Relaxed structures: MgZnS2

Films of MgZnS2 with (010) faces were cut to different thicknesses. Each has the bulk's composition, and bare surfaces. Indices refer to the conventional cell of the ordered crystal (Pnma). The in-plane lattice was held at the bulk's, and all atoms relaxed.

The (010) surface of MgZnS2 (Pnma), 3.7 Å film, relaxed in HSE06 (doubtful: the cells may differ in a second way, such as a distortion that only some of them made, so their differences needn't come from the stated change):
16
Lattice="13.8084 0 0 0 6.3654 0 0 0 14.8268" pbc="T T F"
S 11.426 2.218 5.37
S 9.287 5.401 5.37
Zn 9.601 1.112 6.194
Zn 11.112 4.295 6.194
Mg 12.932 1.086 6.773
Mg 7.78 4.269 6.773
S 1.48 1.015 7.058
S 5.424 4.198 7.058
S 8.384 2.168 7.769
S 12.328 5.351 7.769
Mg 6.028 2.097 8.054
Mg 0.876 5.279 8.054
Zn 2.696 2.071 8.633
Zn 4.208 5.253 8.633
S 4.521 0.965 9.457
S 2.383 4.147 9.457

The (010) surface of MgZnS2 (Pnma), 3.7 Å film, relaxed in PBEsol (doubtful: the cells may differ in a second way, such as a distortion that only some of them made, so their differences needn't come from the stated change):
16
Lattice="13.728 0 0 0 6.2721 0 0 0 14.8268" pbc="T T F"
S 11.335 2.224 5.391
S 9.257 5.36 5.391
Zn 9.546 1.134 6.254
Zn 11.046 4.27 6.254
Mg 12.831 1.1 6.822
Mg 7.761 4.236 6.822
S 1.482 1.001 6.982
S 5.382 4.137 6.982
S 8.346 2.135 7.845
S 12.246 5.271 7.845
Mg 5.967 2.036 8.004
Mg 0.897 5.173 8.004
Zn 2.682 2.002 8.573
Zn 4.182 5.138 8.573
S 4.471 0.912 9.436
S 2.393 4.048 9.436

The (010) surface of MgZnS2 (Pnma), 3.7 Å film, relaxed in r2SCAN (doubtful: the cells may differ in a second way, such as a distortion that only some of them made, so their differences needn't come from the stated change):
16
Lattice="13.7929 0 0 0 6.317 0 0 0 14.8268" pbc="T T F"
S 11.405 2.197 5.356
S 9.285 5.355 5.356
Zn 9.593 1.102 6.182
Zn 11.096 4.261 6.182
Mg 12.903 1.088 6.791
Mg 7.786 4.246 6.791
S 1.473 1.038 7.07
S 5.424 4.197 7.07
S 8.369 2.12 7.756
S 12.32 5.279 7.756
Mg 6.006 2.071 8.036
Mg 0.89 5.229 8.036
Zn 2.697 2.056 8.645
Zn 4.2 5.215 8.645
S 4.508 0.962 9.471
S 2.388 4.12 9.471

The (010) surface of MgZnS2 (Pnma), 5.5 Å film, relaxed in HSE06:
24
Lattice="13.8084 0 0 0 6.3654 0 0 0 16.6536" pbc="T T F"
S 11.559 2.125 6.358
S 9.153 5.308 6.358
S 1.046 1.23 6.457
S 5.859 4.412 6.457
Zn 9.7 1.035 6.81
Mg 5.964 2.134 6.833
Zn 11.013 4.217 6.81
Mg 0.94 5.316 6.833
S 4.516 0.97 8.327
Mg 13.05 1.402 8.327
Zn 2.303 1.732 8.327
S 8.058 2.014 8.327
S 2.388 4.153 8.327
Mg 7.663 4.585 8.327
Zn 4.601 4.915 8.327
S 12.655 5.197 8.327
Zn 9.7 1.035 9.843
Mg 5.964 2.134 9.82
Zn 11.013 4.217 9.843
Mg 0.94 5.316 9.82
S 1.046 1.23 10.196
S 5.859 4.412 10.196
S 11.559 2.125 10.296
S 9.153 5.308 10.296

The (010) surface of MgZnS2 (Pnma), 5.5 Å film, relaxed in PBEsol:
24
Lattice="13.728 0 0 0 6.2721 0 0 0 16.6536" pbc="T T F"
S 11.491 2.08 6.352
S 9.101 5.216 6.352
S 1.037 1.247 6.454
S 5.827 4.383 6.454
Mg 5.929 2.088 6.824
Mg 0.935 5.224 6.824
Zn 9.651 1.009 6.86
Zn 10.941 4.145 6.86
S 4.462 0.944 8.327
Mg 12.971 1.411 8.327
Zn 2.276 1.7 8.327
S 8.013 1.979 8.327
S 2.402 4.08 8.327
Mg 7.621 4.548 8.327
Zn 4.588 4.836 8.327
S 12.579 5.115 8.327
Zn 9.651 1.009 9.794
Mg 5.929 2.088 9.829
Zn 10.941 4.145 9.794
Mg 0.935 5.224 9.829
S 1.037 1.247 10.2
S 5.827 4.383 10.2
S 11.491 2.08 10.302
S 9.101 5.216 10.302

The (010) surface of MgZnS2 (Pnma), 5.5 Å film, relaxed in r2SCAN:
24
Lattice="13.7929 0 0 0 6.317 0 0 0 16.6536" pbc="T T F"
S 11.53 2.097 6.363
S 9.159 5.256 6.363
S 1.052 1.24 6.457
S 5.845 4.399 6.457
Zn 9.684 1.02 6.845
Mg 5.95 2.109 6.82
Zn 11.006 4.178 6.845
Mg 0.947 5.267 6.82
S 4.491 0.971 8.327
Mg 13.037 1.399 8.327
Zn 2.295 1.732 8.327
S 8.034 1.985 8.327
S 2.406 4.13 8.327
Mg 7.653 4.558 8.327
Zn 4.602 4.89 8.327
S 12.655 5.144 8.327
Zn 9.684 1.02 9.809
Mg 5.95 2.109 9.834
Zn 11.006 4.178 9.809
Mg 0.947 5.267 9.834
S 1.052 1.24 10.197
S 5.845 4.399 10.197
S 11.53 2.097 10.29
S 9.159 5.256 10.29

The (010) surface of MgZnS2 (Pnma), 7.3 Å film, relaxed in HSE06 (doubtful: the cells may differ in a second way, such as a distortion that only some of them made, so their differences needn't come from the stated change):
32
Lattice="13.8084 0 0 0 6.3654 0 0 0 18.4805" pbc="T T F"
S 11.526 1.98 5.127
S 9.186 5.162 5.127
Zn 9.627 0.92 5.705
Zn 11.085 4.103 5.705
Mg 12.676 1.281 7.136
Mg 8.037 4.464 7.136
S 1.297 1.322 7.219
S 8.196 1.927 7.241
S 5.607 4.505 7.219
S 12.517 5.11 7.241
Mg 5.825 2.185 7.619
Mg 1.079 5.367 7.619
Zn 2.288 1.962 9.186
S 11.44 2.033 9.159
Zn 4.617 5.145 9.186
S 9.272 5.216 9.159
S 4.536 1.15 9.321
Zn 9.192 1.221 9.294
S 2.368 4.332 9.321
Zn 11.521 4.403 9.294
Mg 12.729 0.998 10.862
Mg 7.983 4.181 10.862
S 1.292 1.256 11.24
S 5.612 4.438 11.24
Mg 5.772 1.902 11.344
S 8.201 1.861 11.262
S 12.511 5.044 11.262
Mg 1.132 5.084 11.344
Zn 2.723 2.263 12.775
Zn 4.181 5.445 12.775
S 4.622 1.203 13.353
S 2.282 4.386 13.353

The (010) surface of MgZnS2 (Pnma), 7.3 Å film, relaxed in PBEsol (doubtful: the cells may differ in a second way, such as a distortion that only some of them made, so their differences needn't come from the stated change):
32
Lattice="13.728 0 0 0 6.2721 0 0 0 18.4805" pbc="T T F"
S 11.455 1.956 5.125
S 9.137 5.092 5.125
Zn 9.591 0.906 5.753
Zn 11.001 4.042 5.753
Mg 12.603 1.293 7.149
Mg 7.989 4.429 7.149
S 1.307 1.335 7.216
S 5.557 4.471 7.216
S 8.154 1.895 7.255
S 12.438 5.031 7.255
Mg 5.775 2.141 7.619
Mg 1.089 5.277 7.619
Zn 2.267 1.917 9.193
S 11.346 2.019 9.153
Zn 4.597 5.053 9.193
S 9.246 5.155 9.153
S 4.482 1.117 9.327
Zn 9.131 1.219 9.287
S 2.382 4.253 9.327
Zn 11.461 4.355 9.287
Mg 12.639 0.995 10.861
Mg 7.953 4.131 10.861
S 1.29 1.241 11.226
S 5.574 4.377 11.226
Mg 5.739 1.843 11.332
S 8.171 1.801 11.265
S 12.421 4.937 11.265
Mg 1.125 4.979 11.332
Zn 2.727 2.23 12.728
Zn 4.137 5.366 12.728
S 4.591 1.18 13.355
S 2.273 4.316 13.355

The (010) surface of MgZnS2 (Pnma), 7.3 Å film, relaxed in r2SCAN (doubtful: the cells may differ in a second way, such as a distortion that only some of them made, so their differences needn't come from the stated change):
32
Lattice="13.7929 0 0 0 6.317 0 0 0 18.4805" pbc="T T F"
S 11.503 1.964 5.136
S 9.186 5.123 5.136
Zn 9.623 0.911 5.736
Zn 11.066 4.07 5.736
Mg 12.666 1.276 7.142
Mg 8.023 4.434 7.142
S 1.306 1.333 7.224
S 8.177 1.9 7.247
S 5.59 4.491 7.224
S 12.512 5.058 7.247
Mg 5.8 2.16 7.602
Mg 1.097 5.318 7.602
Zn 2.284 1.95 9.193
S 11.415 2.013 9.155
Zn 4.613 5.109 9.193
S 9.275 5.172 9.155
S 4.518 1.145 9.326
Zn 9.18 1.208 9.287
S 2.378 4.304 9.326
Zn 11.509 4.367 9.287
Mg 12.696 0.999 10.878
Mg 7.993 4.157 10.878
S 1.281 1.259 11.234
S 5.616 4.417 11.234
S 8.202 1.826 11.257
Mg 5.77 1.883 11.339
Mg 1.127 5.041 11.339
S 12.487 4.984 11.257
Zn 2.727 2.247 12.745
Zn 4.17 5.406 12.745
S 4.607 1.194 13.344
S 2.29 4.353 13.344

The (010) surface of MgZnS2 (Pnma), 9.1 Å film, relaxed in HSE06:
40
Lattice="13.8084 0 0 0 6.3654 0 0 0 20.3073" pbc="T T F"
S 11.467 2.106 6.256
S 9.246 5.289 6.256
S 0.99 1.284 6.463
S 5.914 4.467 6.463
Zn 9.63 1.03 6.843
Zn 11.083 4.213 6.843
Mg 5.954 2.197 6.933
Mg 0.95 5.38 6.933
Mg 12.894 1.341 8.127
Mg 7.819 4.524 8.127
Zn 2.302 1.851 8.237
Zn 4.602 5.034 8.237
S 4.471 1.025 8.324
S 8.018 1.973 8.291
S 2.433 4.207 8.324
S 12.694 5.155 8.291
S 1.02 1.172 10.154
Zn 9.337 1.17 10.154
Mg 5.881 1.902 10.154
S 11.473 2.038 10.154
S 5.884 4.355 10.154
Zn 11.376 4.353 10.154
Mg 1.024 5.084 10.154
S 9.239 5.221 10.154
S 4.471 1.025 11.983
S 8.018 1.973 12.016
S 2.433 4.207 11.983
S 12.694 5.155 12.016
Zn 2.302 1.851 12.07
Zn 4.602 5.034 12.07
Mg 12.894 1.341 12.18
Mg 7.819 4.524 12.18
Mg 5.954 2.197 13.374
Mg 0.95 5.38 13.374
Zn 9.63 1.03 13.464
Zn 11.083 4.213 13.464
S 0.99 1.284 13.844
S 5.914 4.467 13.844
S 11.467 2.106 14.051
S 9.246 5.289 14.051

The (010) surface of MgZnS2 (Pnma), 9.1 Å film, relaxed in PBEsol:
40
Lattice="13.728 0 0 0 6.2721 0 0 0 20.3073" pbc="T T F"
S 11.389 2.061 6.268
S 9.203 5.197 6.268
S 0.983 1.304 6.469
S 5.881 4.44 6.469
Zn 9.577 1.003 6.906
Mg 5.904 2.157 6.93
Zn 11.015 4.139 6.906
Mg 0.96 5.293 6.93
Mg 12.824 1.347 8.147
Mg 7.768 4.483 8.147
S 4.419 1.005 8.345
Zn 2.276 1.82 8.254
S 7.962 1.927 8.314
S 2.445 4.141 8.345
Zn 4.588 4.956 8.254
S 12.63 5.063 8.314
S 1 1.181 10.154
Zn 9.274 1.153 10.154
Mg 5.882 1.845 10.154
S 11.388 1.999 10.154
S 5.864 4.317 10.154
Zn 11.318 4.289 10.154
Mg 0.982 4.981 10.154
S 9.204 5.135 10.154
S 4.419 1.005 11.963
S 7.962 1.927 11.993
S 2.445 4.141 11.963
S 12.63 5.063 11.993
Zn 2.276 1.82 12.053
Zn 4.588 4.956 12.053
Mg 12.824 1.347 12.16
Mg 7.768 4.483 12.16
Zn 9.577 1.003 13.401
Mg 5.904 2.157 13.377
Zn 11.015 4.139 13.401
Mg 0.96 5.293 13.377
S 0.983 1.304 13.838
S 5.881 4.44 13.838
S 11.389 2.061 14.04
S 9.203 5.197 14.04

The (010) surface of MgZnS2 (Pnma), 9.1 Å film, relaxed in r2SCAN:
40
Lattice="13.7929 0 0 0 6.317 0 0 0 20.3073" pbc="T T F"
S 11.437 2.077 6.272
S 9.252 5.236 6.272
S 0.997 1.292 6.468
S 5.899 4.451 6.468
Zn 9.617 1.011 6.883
Mg 5.944 2.168 6.913
Zn 11.072 4.169 6.883
Mg 0.953 5.327 6.913
Mg 12.887 1.338 8.137
Mg 7.802 4.497 8.137
Zn 2.297 1.849 8.244
Zn 4.6 5.008 8.244
S 4.451 1.029 8.328
S 7.997 1.939 8.301
S 2.446 4.188 8.328
S 12.693 5.098 8.301
S 1.017 1.192 10.154
Zn 9.32 1.155 10.154
Mg 5.882 1.883 10.154
S 11.443 2.012 10.154
S 5.879 4.35 10.154
Zn 11.369 4.314 10.154
Mg 1.014 5.042 10.154
S 9.246 5.171 10.154
S 4.451 1.029 11.98
S 7.997 1.939 12.007
S 2.446 4.188 11.98
S 12.693 5.098 12.007
Zn 2.297 1.849 12.063
Zn 4.6 5.008 12.063
Mg 12.887 1.338 12.17
Mg 7.802 4.497 12.17
Zn 9.617 1.011 13.424
Mg 5.944 2.168 13.394
Zn 11.072 4.169 13.424
Mg 0.953 5.327 13.394
S 0.997 1.292 13.839
S 5.899 4.451 13.839
S 11.437 2.077 14.036
S 9.252 5.236 14.036
